Relaxed structures: TiWTaC3

In TiWTaC3, every Ta atom was replaced by V, Cr or Nb. Each began in the structure of TiWTaC3, and the atoms and the lattice relaxed within its symmetry.

TiWTaC3 (P3m1), relaxed in r2SCAN (our DFT code):
{"group": "P3m1", "cell": {"a": 3.101, "c": 7.587}, "sites": [["C", "1a", 0, 0, 0.1623], ["C", "1b", "1/3", "2/3", 0.5031], ["C", "1c", "2/3", "1/3", 0.8334], ["Ta", "1c", "2/3", "1/3", 0.3341], ["Ti", "1a", 0, 0, 0.6706], ["W", "1b", "1/3", "2/3", 0.9966]]}

TiWTaC3 (P3m1), relaxed in N12 (VASP):
{"group": "P3m1", "cell": {"a": 3.063, "c": 7.491}, "sites": [["C", "1a", 0, 0, 0.1622], ["C", "1b", "1/3", "2/3", 0.505], ["C", "1c", "2/3", "1/3", 0.8317], ["Ta", "1c", "2/3", "1/3", 0.3351], ["Ti", "1a", 0, 0, 0.6701], ["W", "1b", "1/3", "2/3", 0.9959]]}

TiWTaC3 (P3m1), relaxed in optB88-vdW (VASP):
{"group": "P3m1", "cell": {"a": 3.114, "c": 7.618}, "sites": [["C", "1a", 0, 0, 0.1626], ["C", "1b", "1/3", "2/3", 0.5038], ["C", "1c", "2/3", "1/3", 0.8323], ["Ta", "1c", "2/3", "1/3", 0.3348], ["Ti", "1a", 0, 0, 0.6706], ["W", "1b", "1/3", "2/3", 0.9958]]}

TiWTaC3 (P3m1), relaxed in r2SCAN+rVV10 (our DFT code):
{"group": "P3m1", "cell": {"a": 3.095, "c": 7.574}, "sites": [["C", "1a", 0, 0, 0.1623], ["C", "1b", "1/3", "2/3", 0.5033], ["C", "1c", "2/3", "1/3", 0.8332], ["Ta", "1c", "2/3", "1/3", 0.334], ["Ti", "1a", 0, 0, 0.6705], ["W", "1b", "1/3", "2/3", 0.9966]]}

TiWTaC3 (P3m1), relaxed in HISS (our DFT code):
{"group": "P3m1", "cell": {"a": 3.077, "c": 7.519}, "sites": [["C", "1a", 0, 0, 0.1617], ["C", "1b", "1/3", "2/3", 0.5042], ["C", "1c", "2/3", "1/3", 0.8327], ["Ta", "1c", "2/3", "1/3", 0.3335], ["Ti", "1a", 0, 0, 0.6709], ["W", "1b", "1/3", "2/3", 0.997]]}

TiWTaC3 (P3m1), relaxed in HSE06 (our DFT code):
{"group": "P3m1", "cell": {"a": 3.086, "c": 7.555}, "sites": [["C", "1a", 0, 0, 0.1616], ["C", "1b", "1/3", "2/3", 0.5044], ["C", "1c", "2/3", "1/3", 0.8329], ["Ta", "1c", "2/3", "1/3", 0.3341], ["Ti", "1a", 0, 0, 0.6704], ["W", "1b", "1/3", "2/3", 0.9967]]}

TiWTaC3 (P3m1), relaxed in WC (SIESTA):
{"group": "P3m1", "cell": {"a": 3.093, "c": 7.574}, "sites": [["C", "1a", 0, 0, 0.1626], ["C", "1b", "1/3", "2/3", 0.504], ["C", "1c", "2/3", "1/3", 0.8325], ["Ta", "1c", "2/3", "1/3", 0.3349], ["Ti", "1a", 0, 0, 0.6699], ["W", "1b", "1/3", "2/3", 0.9961]]}

TiWVC3 (P3m1), relaxed in PBEsol (our DFT code):
{"group": "P3m1", "cell": {"a": 3.004, "c": 7.378}, "sites": [["C", "1a", 0, 0, 0.1765], ["C", "1b", "1/3", "2/3", 0.4927], ["C", "1c", "2/3", "1/3", 0.8317], ["Ti", "1a", 0, 0, 0.6608], ["V", "1c", "2/3", "1/3", 0.334], ["W", "1b", "1/3", "2/3", 0.0043]]}

TiWVC3 (P3m1), relaxed in N12 (VASP):
{"group": "P3m1", "cell": {"a": 2.987, "c": 7.319}, "sites": [["C", "1a", 0, 0, 0.1771], ["C", "1b", "1/3", "2/3", 0.4926], ["C", "1c", "2/3", "1/3", 0.831], ["Ti", "1a", 0, 0, 0.6607], ["V", "1c", "2/3", "1/3", 0.3342], ["W", "1b", "1/3", "2/3", 0.0044]]}

TiWVC3 (P3m1), relaxed in optB88-vdW (VASP):
{"group": "P3m1", "cell": {"a": 3.035, "c": 7.459}, "sites": [["C", "1a", 0, 0, 0.1761], ["C", "1b", "1/3", "2/3", 0.4932], ["C", "1c", "2/3", "1/3", 0.8315], ["Ti", "1a", 0, 0, 0.6608], ["V", "1c", "2/3", "1/3", 0.3342], ["W", "1b", "1/3", "2/3", 0.0041]]}

TiWVC3 (P3m1), relaxed in r2SCAN+rVV10 (our DFT code):
{"group": "P3m1", "cell": {"a": 3.017, "c": 7.414}, "sites": [["C", "1a", 0, 0, 0.1757], ["C", "1b", "1/3", "2/3", 0.4929], ["C", "1c", "2/3", "1/3", 0.8324], ["Ti", "1a", 0, 0, 0.6609], ["V", "1c", "2/3", "1/3", 0.3334], ["W", "1b", "1/3", "2/3", 0.0047]]}

TiWVC3 (P3m1), relaxed in HSE06 (our DFT code):
{"group": "P3m1", "cell": {"a": 3.003, "c": 7.381}, "sites": [["C", "1a", 0, 0, 0.1772], ["C", "1b", "1/3", "2/3", 0.4922], ["C", "1c", "2/3", "1/3", 0.8318], ["Ti", "1a", 0, 0, 0.6607], ["V", "1c", "2/3", "1/3", 0.3332], ["W", "1b", "1/3", "2/3", 0.0049]]}

TiWCrC3 (P3m1), spin-polarized, relaxed in PBEsol (our DFT code):
{"group": "P3m1", "cell": {"a": 3.008, "c": 7.287}, "sites": [["C", "1a", 0, 0, 0.1789], ["C", "1b", "1/3", "2/3", 0.4878], ["C", "1c", "2/3", "1/3", 0.8313], ["Cr", "1c", "2/3", "1/3", 0.3373], ["Ti", "1a", 0, 0, 0.6598], ["W", "1b", "1/3", "2/3", 0.0047]]}

TiWCrC3 (P3m1), spin-polarized, relaxed in N12 (VASP):
{"group": "P3m1", "cell": {"a": 2.992, "c": 7.204}, "sites": [["C", "1a", 0, 0, 0.1809], ["C", "1b", "1/3", "2/3", 0.4877], ["C", "1c", "2/3", "1/3", 0.8308], ["Cr", "1c", "2/3", "1/3", 0.336], ["Ti", "1a", 0, 0, 0.6586], ["W", "1b", "1/3", "2/3", 0.006]]}

TiWCrC3 (P3m1), spin-polarized, relaxed in optB88-vdW (VASP):
{"group": "P3m1", "cell": {"a": 3.045, "c": 7.372}, "sites": [["C", "1a", 0, 0, 0.1767], ["C", "1b", "1/3", "2/3", 0.4896], ["C", "1c", "2/3", "1/3", 0.8312], ["Cr", "1c", "2/3", "1/3", 0.3378], ["Ti", "1a", 0, 0, 0.6604], ["W", "1b", "1/3", "2/3", 0.0043]]}

TiWCrC3 (P3m1), spin-polarized, relaxed in r2SCAN+rVV10 (our DFT code):
{"group": "P3m1", "cell": {"a": 3.04, "c": 7.337}, "sites": [["C", "1a", 0, 0, 0.1734], ["C", "1b", "1/3", "2/3", 0.4916], ["C", "1c", "2/3", "1/3", 0.8325], ["Cr", "1c", "2/3", "1/3", 0.3374], ["Ti", "1a", 0, 0, 0.6602], ["W", "1b", "1/3", "2/3", 0.0049]]}

TiWCrC3 (P3m1), spin-polarized, relaxed in HSE06 (our DFT code):
{"group": "P3m1", "cell": {"a": 3.041, "c": 7.326}, "sites": [["C", "1a", 0, 0, 0.1713], ["C", "1b", "1/3", "2/3", 0.4954], ["C", "1c", "2/3", "1/3", 0.8329], ["Cr", "1c", "2/3", "1/3", 0.3367], ["Ti", "1a", 0, 0, 0.6578], ["W", "1b", "1/3", "2/3", 0.0059]]}

TiWNbC3 (P3m1), relaxed in N12 (VASP):
{"group": "P3m1", "cell": {"a": 3.063, "c": 7.505}, "sites": [["C", "1a", 0, 0, 0.1603], ["C", "1b", "1/3", "2/3", 0.5071], ["C", "1c", "2/3", "1/3", 0.8319], ["Nb", "1c", "2/3", "1/3", 0.3346], ["Ti", "1a", 0, 0, 0.6694], ["W", "1b", "1/3", "2/3", 0.9967]]}

TiWNbC3 (P3m1), relaxed in optB88-vdW (VASP):
{"group": "P3m1", "cell": {"a": 3.116, "c": 7.65}, "sites": [["C", "1a", 0, 0, 0.1587], ["C", "1b", "1/3", "2/3", 0.5077], ["C", "1c", "2/3", "1/3", 0.8328], ["Nb", "1c", "2/3", "1/3", 0.3346], ["Ti", "1a", 0, 0, 0.6695], ["W", "1b", "1/3", "2/3", 0.9967]]}

TiWNbC3 (P3m1), relaxed in r2SCAN+rVV10 (our DFT code):
{"group": "P3m1", "cell": {"a": 3.096, "c": 7.596}, "sites": [["C", "1a", 0, 0, 0.1595], ["C", "1b", "1/3", "2/3", 0.5061], ["C", "1c", "2/3", "1/3", 0.8335], ["Nb", "1c", "2/3", "1/3", 0.3337], ["Ti", "1a", 0, 0, 0.6696], ["W", "1b", "1/3", "2/3", 0.9976]]}

TiWNbC3 (P3m1), relaxed in HISS (our DFT code):
{"group": "P3m1", "cell": {"a": 3.073, "c": 7.541}, "sites": [["C", "1a", 0, 0, 0.1598], ["C", "1b", "1/3", "2/3", 0.5063], ["C", "1c", "2/3", "1/3", 0.8331], ["Nb", "1c", "2/3", "1/3", 0.3332], ["Ti", "1a", 0, 0, 0.6694], ["W", "1b", "1/3", "2/3", 0.9983]]}

TiWNbC3 (P3m1), relaxed in HSE06 (our DFT code):
{"group": "P3m1", "cell": {"a": 3.082, "c": 7.572}, "sites": [["C", "1a", 0, 0, 0.1599], ["C", "1b", "1/3", "2/3", 0.5062], ["C", "1c", "2/3", "1/3", 0.8331], ["Nb", "1c", "2/3", "1/3", 0.3338], ["Ti", "1a", 0, 0, 0.6692], ["W", "1b", "1/3", "2/3", 0.9977]]}

TiWNbC3 (P3m1), relaxed in WC (SIESTA):
{"group": "P3m1", "cell": {"a": 3.093, "c": 7.592}, "sites": [["C", "1a", 0, 0, 0.1599], ["C", "1b", "1/3", "2/3", 0.5066], ["C", "1c", "2/3", "1/3", 0.8328], ["Nb", "1c", "2/3", "1/3", 0.3347], ["Ti", "1a", 0, 0, 0.669], ["W", "1b", "1/3", "2/3", 0.997]]}

TiWCrC3 (P3m1), held on the lattice of TiWTaC3, spin-polarized, relaxed in r2SCAN (our DFT code):
{"group": "P3m1", "cell": {"a": 3.101, "c": 7.587}, "sites": [["C", "1a", 0, 0, 0.167], ["C", "1b", "1/3", "2/3", 0.4932], ["C", "1c", "2/3", "1/3", 0.834], ["Cr", "1c", "2/3", "1/3", 0.3406], ["Ti", "1a", 0, 0, 0.662], ["W", "1b", "1/3", "2/3", 0.0032]]}

TiWCrC3 (P3m1), held on the lattice of TiWTaC3, spin-polarized, relaxed in PBEsol (our DFT code):
{"group": "P3m1", "cell": {"a": 3.083, "c": 7.543}, "sites": [["C", "1a", 0, 0, 0.1731], ["C", "1b", "1/3", "2/3", 0.4883], ["C", "1c", "2/3", "1/3", 0.8338], ["Cr", "1c", "2/3", "1/3", 0.339], ["Ti", "1a", 0, 0, 0.6621], ["W", "1b", "1/3", "2/3", 0.0037]]}

TiWCrC3 (P3m1), held on the lattice of TiWTaC3, spin-polarized, relaxed in N12 (VASP):
{"group": "P3m1", "cell": {"a": 3.063, "c": 7.491}, "sites": [["C", "1a", 0, 0, 0.1753], ["C", "1b", "1/3", "2/3", 0.488], ["C", "1c", "2/3", "1/3", 0.8335], ["Cr", "1c", "2/3", "1/3", 0.3372], ["Ti", "1a", 0, 0, 0.6612], ["W", "1b", "1/3", "2/3", 0.0048]]}

TiWCrC3 (P3m1), held on the lattice of TiWTaC3, spin-polarized, relaxed in optB88-vdW (VASP):
{"group": "P3m1", "cell": {"a": 3.114, "c": 7.618}, "sites": [["C", "1a", 0, 0, 0.1709], ["C", "1b", "1/3", "2/3", 0.4904], ["C", "1c", "2/3", "1/3", 0.8333], ["Cr", "1c", "2/3", "1/3", 0.3395], ["Ti", "1a", 0, 0, 0.6625], ["W", "1b", "1/3", "2/3", 0.0035]]}

TiWCrC3 (P3m1), held on the lattice of TiWTaC3, spin-polarized, relaxed in r2SCAN+rVV10 (our DFT code):
{"group": "P3m1", "cell": {"a": 3.095, "c": 7.574}, "sites": [["C", "1a", 0, 0, 0.1677], ["C", "1b", "1/3", "2/3", 0.493], ["C", "1c", "2/3", "1/3", 0.8339], ["Cr", "1c", "2/3", "1/3", 0.3402], ["Ti", "1a", 0, 0, 0.6619], ["W", "1b", "1/3", "2/3", 0.0033]]}

TiWCrC3 (P3m1), held on the lattice of TiWTaC3, spin-polarized, relaxed in HSE06 (our DFT code):
{"group": "P3m1", "cell": {"a": 3.086, "c": 7.555}, "sites": [["C", "1a", 0, 0, 0.166], ["C", "1b", "1/3", "2/3", 0.4973], ["C", "1c", "2/3", "1/3", 0.8338], ["Cr", "1c", "2/3", "1/3", 0.3396], ["Ti", "1a", 0, 0, 0.6598], ["W", "1b", "1/3", "2/3", 0.0035]]}
